Relaxed structures: In4NP2As

Films of In4NP2As with (11-20) faces were cut to different thicknesses. Each has the bulk's composition, and bare surfaces. Indices refer to the conventional cell of the ordered crystal (R3m). The in-plane lattice was held at the bulk's, and all atoms relaxed.

In4NP2As (R3m), relaxed in PBEsol (Quantum ESPRESSO):
{"group": "R3m", "cell": {"a": 4.03, "c": 39.881}, "sites": [["As", "3a", 0, 0, 0.9386], ["In", "3a", 0, 0, 0.0042], ["In", "3a", 0, 0, 0.2449], ["In", "3a", 0, 0, 0.4915], ["In", "3a", 0, 0, 0.7578], ["N", "3a", 0, 0, 0.4374], ["P", "3a", 0, 0, 0.1819], ["P", "3a", 0, 0, 0.6938]]}

The (11-20) surface of In4NP2As (R3m), 4.0 Å film, relaxed in PBEsol (Quantum ESPRESSO):
16
Lattice="13.4958 0.0009 0 -1.2037 6.8752 0 0 0 15.017" pbc="T T F"
As 10.49 3.205 5.978
P 6.742 5.208 6.143
P 0.832 1.224 6.219
In 12.868 3.093 7.08
In 9.056 5.079 7.149
In 3.112 1.365 7.274
N 3.243 6.666 7.27
In 5.296 6.82 7.414
In 5.898 3.383 7.603
N 3.845 3.229 7.747
In 2.51 4.803 7.743
In 9.658 1.642 7.868
In 12.266 6.53 7.937
P 0.23 4.661 8.798
P 7.344 1.771 8.874
As 9.888 6.643 9.039

The (11-20) surface of In4NP2As (R3m), 6.1 Å film, relaxed in PBEsol (Quantum ESPRESSO):
24
Lattice="13.4958 0.0009 0 -1.2037 6.8752 0 0 0 17.034" pbc="T T F"
As 10.427 2.906 6.04
P 0.869 1.253 6.207
P 6.487 4.649 6.193
In 12.923 3.241 6.732
In 8.944 4.944 6.705
In 5.239 6.717 6.819
N 3.168 6.665 6.867
In 3.25 1.561 7.003
In 0.252 0.229 8.517
P 7.36 1.519 8.517
In 9.866 2.031 8.517
N 3.74 3.159 8.517
In 5.892 3.611 8.517
P 0.232 4.848 8.517
In 2.757 5.248 8.517
As 9.914 6.594 8.517
In 3.25 1.561 10.031
N 3.168 6.665 10.167
In 5.239 6.717 10.215
In 12.923 3.241 10.302
In 8.944 4.944 10.329
P 0.869 1.253 10.827
P 6.487 4.649 10.841
As 10.427 2.906 10.994

The (11-20) surface of In4NP2As (R3m), 8.1 Å film, relaxed in PBEsol (Quantum ESPRESSO):
32
Lattice="13.4958 0.0009 0 -1.2037 6.8752 0 0 0 19.051" pbc="T T F"
As 10.449 2.921 5.941
P 6.442 4.668 6.111
P 0.925 1.256 6.15
In 8.893 4.869 6.723
In 12.919 3.161 6.832
In 5.243 6.681 6.971
N 3.173 6.687 7.122
In 3.186 1.548 7.237
In 0.179 0.063 8.279
In 9.797 1.913 8.306
In 5.873 3.566 8.373
As 9.879 6.525 8.471
P 7.303 1.486 8.605
N 3.748 3.139 8.598
P 0.222 4.756 8.601
In 2.755 5.205 8.58
P 0.824 1.318 10.45
P 6.701 4.923 10.446
In 3.357 1.768 10.471
N 3.146 6.577 10.453
As 10.481 3.088 10.58
In 6.475 0.128 10.678
In 9.195 5.35 10.745
In -0.423 3.501 10.772
In 2.584 4.986 11.814
N 3.775 3.25 11.929
In 5.845 3.244 12.08
In 12.317 6.599 12.219
In 9.495 1.432 12.327
P 7.044 1.231 12.94
P 0.323 4.694 12.901
As 9.847 6.358 13.11

The (11-20) surface of In4NP2As (R3m), 10.1 Å film, relaxed in PBEsol (Quantum ESPRESSO):
40
Lattice="13.4958 0.0009 0 -1.2037 6.8752 0 0 0 21.068" pbc="T T F"
As 10.438 2.868 5.9
P 6.386 4.593 6.131
P 0.941 1.233 6.201
In 8.866 4.815 6.633
In 12.911 3.146 6.76
In 5.182 6.629 6.913
N 3.138 6.68 7.21
In 3.169 1.548 7.334
In 9.79 1.882 8.286
As 9.875 6.501 8.344
In 0.191 0.073 8.366
In 5.871 3.551 8.441
P 7.298 1.461 8.486
P 0.253 4.767 8.479
N 3.745 3.136 8.74
In 2.757 5.24 8.754
In 6.505 0.132 10.534
P 0.861 1.29 10.534
In 3.422 1.829 10.534
As 10.476 3.054 10.534
In -0.444 3.472 10.534
P 6.6 4.831 10.534
In 9.113 5.278 10.534
N 3.165 6.549 10.534
N 3.745 3.136 12.328
In 2.757 5.24 12.314
P 7.298 1.461 12.582
In 5.871 3.551 12.627
P 0.253 4.767 12.589
In 0.191 0.073 12.702
As 9.875 6.501 12.724
In 9.79 1.882 12.782
In 3.169 1.548 13.734
N 3.138 6.68 13.858
In 5.182 6.629 14.155
In 12.911 3.146 14.308
In 8.866 4.815 14.435
P 0.941 1.233 14.867
P 6.386 4.593 14.937
As 10.438 2.868 15.168
